Relaxed structures: MoB

In MoB, every B atom was replaced by C, P or Ga. Each began in the structure of MoB, and the atoms and the lattice relaxed within its symmetry.

MoC (Cmcm), relaxed in r2SCAN (VASP):
{"group": "Cmcm", "cell": {"a": 3.028, "b": 9.972, "c": 2.99}, "sites": [["C", "4c", 0, 0.3649, 0.25], ["Mo", "4c", 0, 0.1497, 0.25]]}

MoP (Cmcm), relaxed in r2SCAN (VASP):
{"group": "Cmcm", "cell": {"a": 3.15, "b": 8.485, "c": 4.201}, "sites": [["Mo", "4c", 0, 0.1249, 0.75], ["P", "4c", 0, 0.4069, 0.75]]}

MoGa (Cmcm), unstable to distortion according to a learned potential, relaxed in r2SCAN (VASP):
{"group": "Cmcm", "cell": {"a": 2.737, "b": 10.048, "c": 4.377}, "sites": [["Ga", "4c", 0, 0.4304, 0.75], ["Mo", "4c", 0, 0.1729, 0.75]]}

MoC (Cmcm), held on the lattice of MoB, relaxed in r2SCAN (VASP):
{"group": "Cmcm", "cell": {"a": 3.15, "b": 8.507, "c": 3.085}, "sites": [["C", "4c", 0, 0.3729, 0.25], ["Mo", "4c", 0, 0.135, 0.25]]}
